V3Nb2C5 (I4/mmm)

V3Nb2C5 was built from Ta3Nb2C5 (I4/mmm; itself made from TaC by substitution) by replacing Ta by V.

Method
We optimised the atoms and lattice with plane-wave PBE in VASP, keeping the symmetry. For comparison we relaxed it with the machine-learned potential PET-MAD-S 1.6.

Computing times, on virtual CPUs of a shared server
Method | k-points | One run
PBE (VASP) | 9×9×9 | 3.8 min on 1 CPU
r2SCAN (VASP) | 9×9×9 | 4.3 min on 2 CPUs
PET-MAD-S 1.6 | n/a | under 1 s on 1 CPU
One run is the wall time to compute the 10-atom cell from scratch, at fixed geometry with those k-points, plus any analysis of its bands, orbitals and charges, which differs between methods.

The density of states is a broadened average over interpolated bands, and can be 20% or more from the value at the Fermi level itself. The formation energy's elemental references include diamond-cubic C.

Properties
Formation energy (eV/atom): PBE gives −0.479, PET-MAD-S 1.6 gives −0.574
Volume per atom (Å³): PBE gives 10.03, PET-MAD-S 1.6 gives 10.06
Bulk modulus (GPa): PET-MAD-S 1.6 gives 251
Density of states at E_F (states/eV per atom): PBE gives 0.55

It has no band gap in PBE, and the states at the Fermi level are mainly V d.

Stability
At 0 K, PET-MAD-S 1.6 finds it unstable, with imaginary vibration in a supercell of 40 atoms (down to 72i cm⁻¹).

Structure
The crystal is tetragonal (I4/mmm). Its primitive cell in extended XYZ format, in Å:
10
Lattice="0 -3.0568 0 -3.0568 0 0 1.5284 -1.5284 -10.736" pbc="T T T"
C 0 -3.057 -8.571
C 0 0 0
C -1.528 -1.528 -2.165
C 0 -3.057 -4.365
C -1.528 -1.528 -6.371
Nb -1.528 -1.528 -8.559
Nb 0 -3.057 -2.177
V 0 -3.057 -6.383
V -1.528 -1.528 0
V -1.528 -1.528 -4.353